Relaxed structures: Co2GeSi

One point defect at a time was put into Co2GeSi: Si vacancy (next to 7 Co, 5 Ge and 1 Si); Ge vacancy (next to 7 Co, 3 Ge and 3 Si). The perfect cell has 32 atoms. Its lattice was held, and the atoms relaxed.

Co2GeSi (P21), relaxed in PBEsol:
{"group": "P2_1", "cell": {"a": 4.481, "b": 4.474, "c": 8.958, "beta": 90.13}, "sites": [["Co", "2a", 0.1348, 0.358, 0.3083], ["Co", "2a", 0.1499, 0.3578, 0.7997], ["Co", "2a", 0.3552, 0.6469, 0.5538], ["Co", "2a", 0.3618, 0.6369, 0.0547], ["Ge", "2a", 0.1573, 0.1559, 0.0466], ["Ge", "2a", 0.3401, 0.8405, 0.2987], ["Si", "2a", 0.1588, 0.1599, 0.5454], ["Si", "2a", 0.342, 0.844, 0.7923]]}

A neutral Si vacancy (next to 7 Co, 5 Ge and 1 Si) in Co2GeSi (P21), 32-atom cell, spin-polarized, relaxed in PBEsol:
31
Lattice="-4.4808 4.4738 -0.0052 4.4808 4.4738 0.0052 4.4704 0 -8.9528" pbc="T T T"
Ge 3.719 8.282 -8.627
Ge 3.755 3.78 -8.54
Co 2.803 6.091 -8.491
Co 2.832 1.66 -8.373
Co 0.646 5.099 -7.191
Co 5.13 5.11 -7.154
Si 1.49 2.947 -7.095
Si 5.982 2.933 -7.112
Ge 2.961 0.725 -6.262
Ge 2.945 5.199 -6.3
Co 3.872 7.355 -6.201
Co 3.883 2.893 -6.13
Co 1.585 3.844 -4.964
Co 6.095 3.827 -4.968
Si 0.722 6.015 -4.881
Si 5.182 6.003 -4.844
Si -0.719 3.722 -4.069
Co 2.903 6.049 -4.053
Co 2.862 1.621 -3.985
Si 3.755 3.814 -3.985
Co 0.537 5.108 -2.812
Co 5.18 5.078 -2.763
Ge 1.605 3.069 -2.613
Ge 1.586 7.338 -2.644
Si -1.556 5.159 -1.868
Co -0.637 2.951 -1.815
Co -0.632 7.256 -1.771
Ge 0.594 1.479 -0.502
Co -2.866 3.84 -0.491
Ge 0.806 5.951 -0.471
Co 1.559 3.792 -0.413

A neutral Ge vacancy (next to 7 Co, 3 Ge and 3 Si) in Co2GeSi (P21), 32-atom cell, spin-polarized, relaxed in PBEsol:
31
Lattice="-4.4808 4.4738 -0.0052 4.4808 4.4738 0.0052 4.4704 0 -8.9528" pbc="T T T"
Ge 3.845 3.898 -8.6
Ge 3.868 8.13 -8.592
Co 2.866 1.661 -8.507
Co 2.799 6.115 -8.438
Si 1.512 2.898 -7.181
Co 0.655 5.079 -7.177
Si 6.006 2.967 -7.093
Co 5.171 5.129 -7.14
Ge 2.953 0.708 -6.326
Ge 2.959 5.17 -6.291
Co 3.898 2.864 -6.191
Co 3.878 7.322 -6.189
Co 1.591 3.8 -4.997
Co 6.069 3.812 -4.94
Si 0.711 5.985 -4.889
Si 5.188 5.982 -4.864
Si -0.75 3.75 -4.071
Si 3.754 3.751 -4.06
Co 2.867 1.575 -3.989
Co 2.867 6.061 -3.975
Co 0.575 5.088 -2.801
Ge 1.51 2.957 -2.662
Co 5.043 5.09 -2.736
Ge 1.466 7.349 -2.553
Co -0.671 2.886 -1.783
Co 3.758 2.885 -1.812
Si -1.471 5.217 -1.815
Si 2.862 5.221 -1.8
Co -2.817 3.913 -0.5
Ge 0.682 1.548 -0.406
Co 1.658 3.864 -0.447
